ZrNbW2N4 (Pmm2)

The starting structure is that of NbN (P6_3/mmc), with 1/2 of the Nb replaced by W and 1/4 of the Nb replaced by Zr in one ordered arrangement.

r2SCAN: meta-GGA DFT (VASP), gave the structure
PET-OMat-S: machine-learned potential, relaxed for itself

Computing times, on virtual CPUs of a shared server
Method | k-points | One run
r2SCAN (VASP) | 12×7×7 | not given
r2SCAN (GPAW) | 12×7×7 | 5.1 min on 8 CPUs
LAK (VASP) | 12×7×7 | not given
PET-OMat-S | n/a | under 1 s on 1 CPU
One run is the wall time to compute the 8-atom cell from scratch, at fixed geometry with those k-points, plus any analysis of its bands, orbitals and charges, which differs between methods.

The density of states is a broadened average over interpolated bands, and can be 20% or more from the value at the Fermi level itself. The k-mesh alone can make changes of about 3% in the density of states, so its trend here is hardly resolved.

Property | Method and value
Formation energy (eV/atom) | r2SCAN gives −0.918, PET-OMat-S gives −0.758
Volume per atom (Å³) | r2SCAN gives 10.68, PET-OMat-S gives 10.78
Bulk modulus (GPa) | PET-OMat-S gives 331
Density of states at E_F (states/eV per atom) | r2SCAN gives 0.24

It has no band gap in r2SCAN, and the states at the Fermi level are mainly W d and Nb d.

At 0 K, PET-OMat-S finds no imaginary vibration in a supercell of 32 atoms.

The crystal is orthorhombic, Pmm2 (No. 25), with a = 2.953 Å, b = 5.658 Å, c = 5.113 Å. Its sites are N 2g (0, 0.239, 0.015), 2h (1/2, 0.248, 0.484); Zr 1d (1/2, 1/2, 0.830); Nb 1a (0, 0, 0.670); W 1b (0, 1/2, 0.335), 1c (1/2, 0, 0.166).